Relaxed structures: Pt2Pd2GeSi

A uniaxial stress strained Pt2Pd2GeSi along [010]. Positive strain is tensile. Indices refer to the conventional cell of the ordered crystal (Cm). The atoms and the rest of the lattice relaxed, so that the only stress is the imposed one.

Pt2Pd2GeSi (Cm), -2.4% uniaxial strain along [010], relaxed in r2SCAN:
{"group": "Cm", "cell": {"a": 7.333, "b": 3.861, "c": 13.575, "beta": 96.86}, "sites": [["Ge", "2a", 0.2607, 0.5, 0.2522], ["Ge", "2a", 0.4872, 0.5, 0.9988], ["Pd", "2a", 0.1949, 0, 0.5644], ["Pd", "2a", 0.2911, 0, 0.9268], ["Pd", "2a", 0.4283, 0.5, 0.807], ["Pd", "2a", 0.4566, 0, 0.3219], ["Pt", "2a", 0.058, 0.5, 0.6859], ["Pt", "2a", 0.0662, 0, 0.1892], ["Pt", "2a", 0.1813, 0.5, 0.0607], ["Pt", "2a", 0.3236, 0.5, 0.4446], ["Si", "2a", 0.0089, 0.5, 0.5032], ["Si", "2a", 0.2432, 0, 0.7453]]}

Pt2Pd2GeSi (Cm), -2.4% uniaxial strain along [010], relaxed in PBEsol:
{"group": "Cm", "cell": {"a": 7.306, "b": 3.84, "c": 13.506, "beta": 96.81}, "sites": [["Ge", "2a", 0.2599, 0.5, 0.2527], ["Ge", "2a", 0.4879, 0.5, 0.9979], ["Pd", "2a", 0.1952, 0, 0.5646], ["Pd", "2a", 0.2921, 0, 0.9273], ["Pd", "2a", 0.4289, 0.5, 0.8071], ["Pd", "2a", 0.4557, 0, 0.3215], ["Pt", "2a", 0.0575, 0.5, 0.6859], ["Pt", "2a", 0.0649, 0, 0.1885], ["Pt", "2a", 0.1826, 0.5, 0.0611], ["Pt", "2a", 0.3229, 0.5, 0.4444], ["Si", "2a", 0.009, 0.5, 0.5031], ["Si", "2a", 0.2434, 0, 0.7459]]}

Pt2Pd2GeSi (Cm), -1.2% uniaxial strain along [010], relaxed in r2SCAN:
{"group": "Cm", "cell": {"a": 7.301, "b": 3.908, "c": 13.49, "beta": 96.74}, "sites": [["Ge", "2a", 0.2607, 0.5, 0.252], ["Ge", "2a", 0.4872, 0.5, 0.999], ["Pd", "2a", 0.194, 0, 0.564], ["Pd", "2a", 0.2928, 0, 0.9274], ["Pd", "2a", 0.4279, 0.5, 0.8066], ["Pd", "2a", 0.455, 0, 0.3214], ["Pt", "2a", 0.0589, 0.5, 0.6862], ["Pt", "2a", 0.0681, 0, 0.1897], ["Pt", "2a", 0.1793, 0.5, 0.0601], ["Pt", "2a", 0.3241, 0.5, 0.4449], ["Si", "2a", 0.0088, 0.5, 0.5032], ["Si", "2a", 0.2433, 0, 0.7454]]}

Pt2Pd2GeSi (Cm), -1.2% uniaxial strain along [010], relaxed in PBEsol:
{"group": "Cm", "cell": {"a": 7.273, "b": 3.888, "c": 13.423, "beta": 96.71}, "sites": [["Ge", "2a", 0.2598, 0.5, 0.2525], ["Ge", "2a", 0.4879, 0.5, 0.998], ["Pd", "2a", 0.1942, 0, 0.5642], ["Pd", "2a", 0.2939, 0, 0.928], ["Pd", "2a", 0.4284, 0.5, 0.8068], ["Pd", "2a", 0.454, 0, 0.3209], ["Pt", "2a", 0.0586, 0.5, 0.6863], ["Pt", "2a", 0.0667, 0, 0.1891], ["Pt", "2a", 0.1807, 0.5, 0.0605], ["Pt", "2a", 0.3234, 0.5, 0.4447], ["Si", "2a", 0.0088, 0.5, 0.503], ["Si", "2a", 0.2436, 0, 0.746]]}

Pt2Pd2GeSi (Cm), +1.2% uniaxial strain along [010], relaxed in r2SCAN:
{"group": "Cm", "cell": {"a": 7.228, "b": 4.003, "c": 13.341, "beta": 96.37}, "sites": [["Ge", "2a", 0.2611, 0.5, 0.2516], ["Ge", "2a", 0.4867, 0.5, 0.9995], ["Pd", "2a", 0.1926, 0, 0.5633], ["Pd", "2a", 0.2954, 0, 0.9284], ["Pd", "2a", 0.4267, 0.5, 0.806], ["Pd", "2a", 0.4523, 0, 0.3206], ["Pt", "2a", 0.0604, 0.5, 0.6868], ["Pt", "2a", 0.0723, 0, 0.1907], ["Pt", "2a", 0.1748, 0.5, 0.0592], ["Pt", "2a", 0.3254, 0.5, 0.4453], ["Si", "2a", 0.009, 0.5, 0.5031], ["Si", "2a", 0.2434, 0, 0.7455]]}

Pt2Pd2GeSi (Cm), +1.2% uniaxial strain along [010], relaxed in PBEsol:
{"group": "Cm", "cell": {"a": 7.204, "b": 3.982, "c": 13.269, "beta": 96.38}, "sites": [["Ge", "2a", 0.2604, 0.5, 0.252], ["Ge", "2a", 0.4872, 0.5, 0.9985], ["Pd", "2a", 0.1928, 0, 0.5635], ["Pd", "2a", 0.2965, 0, 0.9291], ["Pd", "2a", 0.4269, 0.5, 0.8061], ["Pd", "2a", 0.4513, 0, 0.32], ["Pt", "2a", 0.0603, 0.5, 0.687], ["Pt", "2a", 0.071, 0, 0.1902], ["Pt", "2a", 0.1759, 0.5, 0.0595], ["Pt", "2a", 0.3252, 0.5, 0.4452], ["Si", "2a", 0.009, 0.5, 0.5029], ["Si", "2a", 0.2435, 0, 0.7462]]}

Pt2Pd2GeSi (Cm), +2.4% uniaxial strain along [010], relaxed in r2SCAN:
{"group": "Cm", "cell": {"a": 7.197, "b": 4.051, "c": 13.258, "beta": 96.03}, "sites": [["Ge", "2a", 0.2621, 0.5, 0.2512], ["Ge", "2a", 0.4858, 0.5, 0.9999], ["Pd", "2a", 0.192, 0, 0.563], ["Pd", "2a", 0.2959, 0, 0.9289], ["Pd", "2a", 0.4258, 0.5, 0.8058], ["Pd", "2a", 0.4516, 0, 0.3201], ["Pt", "2a", 0.061, 0.5, 0.6871], ["Pt", "2a", 0.0753, 0, 0.1913], ["Pt", "2a", 0.1717, 0.5, 0.0587], ["Pt", "2a", 0.3265, 0.5, 0.4454], ["Si", "2a", 0.0092, 0.5, 0.503], ["Si", "2a", 0.2432, 0, 0.7457]]}

Pt2Pd2GeSi (Cm), +2.4% uniaxial strain along [010], relaxed in PBEsol:
{"group": "Cm", "cell": {"a": 7.172, "b": 4.029, "c": 13.187, "beta": 96.05}, "sites": [["Ge", "2a", 0.2611, 0.5, 0.2516], ["Ge", "2a", 0.4865, 0.5, 0.9989], ["Pd", "2a", 0.192, 0, 0.5631], ["Pd", "2a", 0.2974, 0, 0.9296], ["Pd", "2a", 0.4259, 0.5, 0.8058], ["Pd", "2a", 0.4503, 0, 0.3195], ["Pt", "2a", 0.061, 0.5, 0.6873], ["Pt", "2a", 0.0738, 0, 0.1908], ["Pt", "2a", 0.173, 0.5, 0.0589], ["Pt", "2a", 0.3263, 0.5, 0.4454], ["Si", "2a", 0.0091, 0.5, 0.5028], ["Si", "2a", 0.2433, 0, 0.7463]]}

Pt2Pd2GeSi (Cm), +2.4% uniaxial strain along [010], other dimensions held, relaxed in r2SCAN:
{"group": "Cm", "cell": {"a": 7.264, "b": 4.051, "c": 13.415, "beta": 96.6}, "sites": [["Ge", "2a", 0.2621, 0.5, 0.2513], ["Ge", "2a", 0.4856, 0.5, 0.0001], ["Pd", "2a", 0.1929, 0, 0.5632], ["Pd", "2a", 0.2941, 0, 0.9283], ["Pd", "2a", 0.4259, 0.5, 0.8056], ["Pd", "2a", 0.4534, 0, 0.3208], ["Pt", "2a", 0.0603, 0.5, 0.6867], ["Pt", "2a", 0.0738, 0, 0.1911], ["Pt", "2a", 0.1731, 0.5, 0.059], ["Pt", "2a", 0.3263, 0.5, 0.4455], ["Si", "2a", 0.0095, 0.5, 0.5031], ["Si", "2a", 0.2429, 0, 0.7453]]}

Pt2Pd2GeSi (Cm), +2.4% uniaxial strain along [010], other dimensions held, relaxed in PBEsol:
{"group": "Cm", "cell": {"a": 7.24, "b": 4.029, "c": 13.343, "beta": 96.58}, "sites": [["Ge", "2a", 0.2613, 0.5, 0.2517], ["Ge", "2a", 0.4862, 0.5, 0.999], ["Pd", "2a", 0.1929, 0, 0.5633], ["Pd", "2a", 0.2956, 0, 0.9291], ["Pd", "2a", 0.4263, 0.5, 0.8057], ["Pd", "2a", 0.4521, 0, 0.3201], ["Pt", "2a", 0.0603, 0.5, 0.6869], ["Pt", "2a", 0.0723, 0, 0.1905], ["Pt", "2a", 0.1744, 0.5, 0.0593], ["Pt", "2a", 0.3259, 0.5, 0.4454], ["Si", "2a", 0.0094, 0.5, 0.5029], ["Si", "2a", 0.2432, 0, 0.746]]}
